Computed properties of Hf2Nb3Te4 (Cm)

This crystal was built from Nb5Te4 (I4/m) by replacing 40% of the Nb by Ta in an ordered pattern, then replacing Ta by Hf.

How was it computed?
The DFT code relaxed the cell in PBEsol, with the DFT code's soft PAW datasets, plane waves to 420 eV, Gaussian smearing of 0.1 eV. That geometry also served for the hybrid HSE06. A copy was also relaxed with r2SCAN.

Computing times, on virtual CPUs of a shared AMD EPYC server
Method | k-points | One run
PBEsol | 9×9×9 | 2.4 min on 2 CPUs
r2SCAN | 9×9×9 | 2.3 min on 2 CPUs
HSE06 | 9×9×9 | 2.2 min on 16 CPUs
One run is the wall time to compute the 9-atom cell from scratch, at fixed geometry with those k-points, plus any analysis of its bands, orbitals and charges, which differs between methods.

HSE06 tends to make a metal's bands too wide and its moments too large, so a GGA is often nearer to measurement. The density of states is a broadened average over interpolated bands, and can be 20% or more from the value at the Fermi level itself.

Where are the atoms?
The crystal is monoclinic (Cm). Its primitive cell in JSON:
{"lattice_angstrom": [[0.0, 0.0, -3.7137], [5.1698, -5.1695, -1.8568], [-5.1835, -5.1832, 1.8568]], "species": ["Nb", "Nb", "Nb", "Hf", "Hf", "Te", "Te", "Te", "Te"], "fractional": [[0.0022, 0.9982, 0.0026], [0.6231, 0.0588, 0.305], [0.6846, 0.6949, 0.0641], [0.3733, 0.9378, 0.6843], [0.313, 0.3135, 0.9395], [0.7116, 0.2315, 0.6546], [0.2881, 0.7666, 0.3428], [0.9462, 0.3411, 0.2334], [0.058, 0.6578, 0.7738]]}

What does the calculation predict?
Property | Method and value
Formation energy (eV/atom) | PBEsol gives −0.575, r2SCAN gives −0.609
Volume per atom (Å³) | PBEsol gives 22.11, r2SCAN gives 23.11
Density of states at E_F (states/eV per atom) | PBEsol gives 0.45, HSE06 gives 0.34, r2SCAN gives 0.40

It has no band gap in PBEsol, and the states at the Fermi level are mainly Nb d and Hf d. It has none in HSE06 either. The machine-learned potential PET-MAD-S 1.6 has no result, as it relaxes the parent to another structure.